TaNb2Pd3 (P4/mmm)

This crystal was derived from TaNb2Rh3 (P4/mmm) by replacing Rh by Pd.

The geometry is from PBEsol (420 eV cutoff) under symmetry constraints. Values from the machine-learned potential MACE-MPA-0 follow a separate relaxation.

Computing times, on virtual CPUs of a shared AMD EPYC server
Method | k-points | One run
PBEsol | 12×12×3 | 22 s on 1 CPU
r2SCAN | 12×12×3 | 26 s on 1 CPU
HSE06 | 10×10×3 | 34 s on 4 CPUs
HISS | 10×10×3 | 53 s on 4 CPUs
MACE-MPA-0 | n/a | under 1 s on 1 CPU
One run is the wall time to compute the 6-atom cell from scratch, at fixed geometry with those k-points, plus any analysis of its bands, orbitals and charges, which differs between methods.

The plasma energy is the unscreened one, from the bands' slopes on the Fermi surface, which was sampled on a fine grid of its own, and not on the k-mesh. It is not the plasmon's energy, which is shifted by transitions between bands. Among metals that have been measured, Drude fits to optical data mostly come within 10% of such values for simple and noble metals. They are up to about 40% lower for transition metals and their compounds, and lower still for strongly correlated ones. The mean over directions is a root mean square. Spin-orbit coupling can matter with Ta: in tests on metals with 5d elements, it lowered the plasma energy by 5% typically and 17% at most. The resistivity is only the part that phonons cause in a perfect, ordered crystal, by the Boltzmann equation with harmonic phonons and no thermal expansion. In tests, half of 74 compounds measured 1.1 to 2 times r2SCAN's value, or 1.2 to 2.1 times PBEsol's, in part from their defects. A quarter measured more, carbides often several times as much, and a few about a third less than was computed. Spin-orbit coupling is left out, and can matter with Ta: in tests with Ta, W, Re, Ir and Pt, leaving it out put the resistivity 4 to 36% low. The mean over directions is the inverse of the mean conductivity, and is near a polycrystal's value.

Method | Formation energy (eV/atom) | Volume per atom (Å³) | Resistivity from phonons at 300 K (mean over directions), in μΩ cm | Drude plasma energy (mean over directions), in eV
PBEsol | −0.328 | 15.77 | 14.4 | 6.50
MACE-MPA-0 | −0.316 | 16.35 | n/a | n/a

It has no band gap in PBEsol, and the states at the Fermi level are mainly Nb d and Pd d. It has none in HSE06 or HISS either.

At 0 K, PBEsol finds no imaginary vibration in a supercell of 300 atoms.

The crystal is tetragonal (P4/mmm). Its primitive cell in POSCAR format:
TaNb2Pd3
1.0
2.7844 0 0
0 2.7844 0
0 0 12.2016
Nb Pd Ta
2 3 1
Direct
0 0 0.3335
0 0 0.6665
0.5 0.5 0.5
0.5 0.5 0.1649
0.5 0.5 0.8351
0 0 0